Relaxed structures: AgCNS

A uniaxial stress strained AgCNS along [100]. Positive strain is tensile. The atoms and the rest of the lattice relaxed, so that the only stress is the imposed one.

AgCNS (C2/c), -3% uniaxial strain along [100], relaxed in r2SCAN (VASP):
{"group": "C2/c", "cell": {"a": 8.403, "b": 8.186, "c": 8.26, "beta": 93.3}, "sites": [["Ag", "8f", 0.0961, 0.1428, 0.0978], ["C", "8f", 0.1397, 0.3914, 0.6156], ["N", "8f", 0.0541, 0.2964, 0.5503], ["S", "8f", 0.2426, 0.0275, 0.7948]]}

AgCNS (C2/c), -3% uniaxial strain along [100], relaxed in PBEsol (VASP) (doubtful: it relaxed to a cell whose proportions differ from the given one's by over 8%):
{"group": "C2/c", "cell": {"a": 8.705, "b": 8.013, "c": 7.902, "beta": 94.89}, "sites": [["Ag", "8f", 0.093, 0.14, 0.0969], ["C", "8f", 0.1455, 0.3967, 0.6089], ["N", "8f", 0.0579, 0.2998, 0.5437], ["S", "8f", 0.2344, 0.0352, 0.8021]]}

AgCNS (C2/c), -1.5% uniaxial strain along [100], relaxed in r2SCAN (VASP):
{"group": "C2/c", "cell": {"a": 8.532, "b": 8.142, "c": 8.205, "beta": 93.62}, "sites": [["Ag", "8f", 0.0957, 0.1429, 0.0984], ["C", "8f", 0.1406, 0.3919, 0.6145], ["N", "8f", 0.0552, 0.2964, 0.5498], ["S", "8f", 0.2418, 0.0285, 0.7965]]}

AgCNS (C2/c), -1.5% uniaxial strain along [100], relaxed in PBEsol (VASP) (doubtful: it relaxed to a cell whose proportions differ from the given one's by over 8%):
{"group": "C2/c", "cell": {"a": 8.839, "b": 7.955, "c": 7.864, "beta": 95.48}, "sites": [["Ag", "8f", 0.0928, 0.1401, 0.0982], ["C", "8f", 0.1467, 0.3978, 0.6063], ["N", "8f", 0.0593, 0.3001, 0.542], ["S", "8f", 0.2333, 0.0371, 0.8052]]}

AgCNS (C2/c), +1.5% uniaxial strain along [100], relaxed in r2SCAN (VASP):
{"group": "C2/c", "cell": {"a": 8.79, "b": 8.054, "c": 8.102, "beta": 94.41}, "sites": [["Ag", "8f", 0.0951, 0.1431, 0.0999], ["C", "8f", 0.1426, 0.3932, 0.6114], ["N", "8f", 0.0572, 0.2969, 0.5481], ["S", "8f", 0.24, 0.0307, 0.8008]]}

AgCNS (C2/c), +1.5% uniaxial strain along [100], relaxed in PBEsol (VASP):
{"group": "C2/c", "cell": {"a": 9.108, "b": 7.843, "c": 7.8, "beta": 96.92}, "sites": [["Ag", "8f", 0.0924, 0.1399, 0.1011], ["C", "8f", 0.1499, 0.4005, 0.5992], ["N", "8f", 0.0628, 0.3009, 0.5366], ["S", "8f", 0.2307, 0.0417, 0.8132]]}

AgCNS (C2/c), +3% uniaxial strain along [100], relaxed in r2SCAN (VASP):
{"group": "C2/c", "cell": {"a": 8.918, "b": 8.011, "c": 8.058, "beta": 94.92}, "sites": [["Ag", "8f", 0.0946, 0.1429, 0.1008], ["C", "8f", 0.1436, 0.3939, 0.6095], ["N", "8f", 0.0583, 0.297, 0.5469], ["S", "8f", 0.2392, 0.0321, 0.8033]]}

AgCNS (C2/c), +3% uniaxial strain along [100], relaxed in PBEsol (VASP):
{"group": "C2/c", "cell": {"a": 9.242, "b": 7.787, "c": 7.773, "beta": 97.74}, "sites": [["Ag", "8f", 0.0923, 0.1398, 0.1028], ["C", "8f", 0.1517, 0.4022, 0.5947], ["N", "8f", 0.065, 0.3016, 0.5328], ["S", "8f", 0.2292, 0.0444, 0.8178]]}

AgCNS (C2/c), +3% uniaxial strain along [100], other dimensions held, relaxed in r2SCAN (VASP):
{"group": "C2/c", "cell": {"a": 8.926, "b": 8.097, "c": 8.15, "beta": 94.19}, "sites": [["Ag", "8f", 0.0956, 0.1469, 0.1011], ["C", "8f", 0.1424, 0.3887, 0.6114], ["N", "8f", 0.0566, 0.2951, 0.548], ["S", "8f", 0.2402, 0.0237, 0.8012]]}

AgCNS (C2/c), +3% uniaxial strain along [100], other dimensions held, relaxed in PBEsol (VASP):
{"group": "C2/c", "cell": {"a": 9.248, "b": 7.899, "c": 7.832, "beta": 96.36}, "sites": [["Ag", "8f", 0.0928, 0.143, 0.1012], ["C", "8f", 0.1488, 0.3948, 0.6006], ["N", "8f", 0.0611, 0.2988, 0.5381], ["S", "8f", 0.2318, 0.0329, 0.8127]]}
